Relaxed structures: PbBPO5

One point defect at a time was put into PbBPO5: O vacancy (next to 1 P); Li interstitial. The perfect cell has 24 atoms. Its lattice was held, and the atoms relaxed.

PbBPO5 (P3121), relaxed in r2SCAN+rVV10:
{"group": "P3_121", "cell": {"a": 6.897, "c": 6.851}, "sites": [["B", "3a", 0, 0.0984, "2/3"], ["O", "3b", 0, 0.0446, "1/6"], ["O", "6c", 0.1378, 0.554, 0.0217], ["O", "6c", 0.1488, 0.8144, 0.2932], ["P", "3b", 0, 0.5978, "1/6"], ["Pb", "3a", 0, 0.6097, "2/3"]]}

A neutral O vacancy (next to 1 P) in PbBPO5 (P3121), 24-atom cell, relaxed in HSE06:
23
Lattice="0 0 6.8822 6.9526 0 0 -3.4763 6.0211 0" pbc="T T T"
Pb 1.228 2.523 0.096
O -0.978 3.464 0.179
O 3.583 4.027 0.286
O 0.127 0.348 0.951
P 4.821 3.601 1.16
O 4.53 2.41 2.005
O -1.909 4.825 2.131
B 0.692 0.035 2.229
O 1.012 3.393 2.45
Pb 0.778 5.891 2.52
O 1.708 1.051 2.638
O 3.153 5.91 3.244
P 1.424 2.352 3.479
O 0.216 1.953 4.406
O 2.56 2.716 4.375
B 6.555 0.567 4.527
Pb -2.059 3.686 4.622
O 0.059 5.112 4.77
O 5.159 0.915 4.859
O -3.233 5.802 5.541
P 4.084 0.112 5.816
O 1.678 5.291 6.749
B 3.156 5.441 6.813

A neutral O vacancy (next to 1 P) in PbBPO5 (P3121), 24-atom cell, relaxed in PBEsol:
23
Lattice="0 0 6.8613 6.9201 0 0 -3.46 5.993 0" pbc="T T T"
Pb 1.266 2.496 0.054
O -0.962 3.427 0.15
O 3.554 3.993 0.293
O 0.15 0.36 0.944
P 4.814 3.565 1.157
O 4.523 2.375 2.025
O -1.868 4.8 2.134
B 0.703 0.04 2.228
O 1.02 3.396 2.414
Pb 0.761 5.864 2.48
O 1.728 1.046 2.654
O 3.126 5.882 3.226
P 1.418 2.368 3.474
O 0.185 1.972 4.394
O 2.537 2.74 4.409
B 6.504 0.568 4.51
Pb -2.034 3.652 4.603
O 0.047 5.053 4.746
O 5.102 0.926 4.842
O -3.225 5.776 5.52
P 4.023 0.105 5.801
O 1.651 5.27 6.759
B 3.14 5.418 6.798

A neutral O vacancy (next to 1 P) in PbBPO5 (P3121), 24-atom cell, relaxed in r2SCAN:
23
Lattice="0 0 6.8757 6.9293 0 0 -3.4647 6.001 0" pbc="T T T"
Pb 1.259 2.49 0.061
O -0.963 3.427 0.161
O 3.574 4.006 0.289
O 0.094 0.349 0.983
P 4.823 3.579 1.154
O 4.528 2.399 2.022
O -1.868 4.814 2.114
B 0.693 0.031 2.243
O 1.021 3.397 2.423
Pb 0.774 5.875 2.483
O 1.713 1.052 2.651
O 3.156 5.859 3.271
P 1.415 2.367 3.471
O 0.185 1.976 4.381
O 2.535 2.733 4.393
B 6.526 0.57 4.534
Pb -2.048 3.661 4.604
O 0.046 5.079 4.75
O 5.122 0.919 4.858
O -3.212 5.825 5.566
P 4.045 0.099 5.806
O 1.658 5.251 6.736
B 3.139 5.429 6.821

A neutral O vacancy (next to 1 P) in PbBPO5 (P3121), 24-atom cell, relaxed in r2SCAN+rVV10:
23
Lattice="0 0 6.8512 6.8966 0 0 -3.4483 5.9726 0" pbc="T T T"
Pb 1.276 2.442 0.04
O -0.952 3.378 0.146
O 3.56 3.986 0.281
O 0.057 0.348 1.015
P 4.81 3.555 1.141
O 4.501 2.39 2.03
O -1.832 4.797 2.087
B 0.695 0.021 2.251
O 1.041 3.394 2.393
Pb 0.779 5.85 2.455
O 1.714 1.046 2.65
O 3.161 5.795 3.293
P 1.407 2.368 3.452
O 0.158 1.988 4.338
O 2.51 2.729 4.4
B 6.494 0.577 4.528
Pb -2.043 3.645 4.579
O 0.029 5.054 4.718
O 5.084 0.92 4.839
O -3.181 5.849 5.581
P 4.01 0.095 5.78
O 1.64 5.212 6.699
B 3.116 5.411 6.809

A neutral Li interstitial in PbBPO5 (P3121), 24-atom cell, spin-polarized, relaxed in HSE06:
25
Lattice="0 0 6.8822 6.9526 0 0 -3.4763 6.0211 0" pbc="T T T"
B 3.139 5.523 0.128
Pb 1.488 2.336 0.185
O -1.093 3.394 0.164
O 3.51 4.109 0.529
O 0.045 0.422 1.184
P -2.091 3.716 1.236
Pb 3.883 0.535 1.887
O -1.743 4.987 2.065
O 4.674 2.662 2.297
B 0.731 0.024 2.388
O 0.921 3.292 2.483
O 1.711 1 2.93
Li 1.84 4.623 3.459
O 3.32 5.72 3.462
P 1.335 2.354 3.589
O 2.465 2.894 4.409
O 0.132 1.926 4.493
B 6.597 0.521 4.649
Pb -1.891 3.704 4.728
O 0.39 4.708 4.745
O 5.149 0.807 4.845
P 0.738 5.865 5.643
O -3.235 5.873 5.761
O 3.026 0.549 6.172
O 1.644 5.403 6.856

A neutral Li interstitial in PbBPO5 (P3121), 24-atom cell, spin-polarized, relaxed in PBEsol:
25
Lattice="0 0 6.8613 6.9201 0 0 -3.46 5.993 0" pbc="T T T"
B 3.12 5.485 0.146
Pb 1.424 2.372 0.161
O -1.084 3.23 0.197
O 3.501 4.071 0.539
O 0.004 0.426 1.212
P -2.058 3.678 1.258
Pb 3.923 0.573 1.846
O -1.646 5.013 1.965
B 0.785 0.026 2.366
O 4.64 2.717 2.418
O 0.909 3.327 2.451
O 1.751 1.035 2.889
Li 1.795 4.68 3.444
O 3.421 5.618 3.475
P 1.322 2.38 3.566
O 2.424 2.942 4.434
O 0.116 1.904 4.457
B 6.602 0.485 4.627
Pb -1.997 3.655 4.743
O 0.277 4.65 4.734
O 5.132 0.717 4.753
P 0.7 5.814 5.609
O -3.193 5.854 5.773
O 3.025 0.616 6.16
O 1.624 5.32 6.818

A neutral Li interstitial in PbBPO5 (P3121), 24-atom cell, spin-polarized, relaxed in r2SCAN:
25
Lattice="0 0 6.8757 6.9293 0 0 -3.4647 6.001 0" pbc="T T T"
B 3.125 5.501 0.136
Pb 1.47 2.349 0.166
O -1.075 3.331 0.177
O 3.507 4.084 0.538
O 0.027 0.426 1.196
P -2.065 3.692 1.246
Pb 3.898 0.538 1.883
O -1.704 4.986 2.035
O 4.674 2.671 2.344
B 0.744 0.027 2.384
O 0.915 3.296 2.468
O 1.726 1.01 2.924
Li 1.817 4.638 3.442
O 3.339 5.683 3.468
P 1.333 2.363 3.581
O 2.457 2.912 4.411
O 0.131 1.924 4.484
B 6.581 0.515 4.647
Pb -1.925 3.678 4.724
O 0.364 4.676 4.73
O 5.123 0.794 4.83
P 0.713 5.834 5.629
O -3.223 5.859 5.768
O 2.989 0.545 6.155
O 1.624 5.358 6.843

A neutral Li interstitial in PbBPO5 (P3121), 24-atom cell, spin-polarized, relaxed in r2SCAN+rVV10:
25
Lattice="0 0 6.8512 6.8966 0 0 -3.4483 5.9726 0" pbc="T T T"
B 3.106 5.471 0.142
Pb 1.452 2.346 0.15
O -1.055 3.277 0.187
O 3.5 4.054 0.535
O 0.007 0.425 1.207
P -2.041 3.667 1.25
Pb 3.9 0.54 1.871
O -1.673 4.975 2.009
B 0.752 0.028 2.377
O 4.659 2.671 2.372
O 0.918 3.295 2.445
O 1.732 1.015 2.911
Li 1.799 4.639 3.416
O 3.346 5.639 3.469
P 1.328 2.365 3.564
O 2.443 2.915 4.407
O 0.121 1.923 4.458
B 6.552 0.515 4.634
Pb -1.945 3.659 4.716
O 0.344 4.644 4.695
O 5.092 0.786 4.808
P 0.695 5.795 5.601
O -3.202 5.848 5.761
O 2.953 0.531 6.13
O 1.608 5.305 6.81
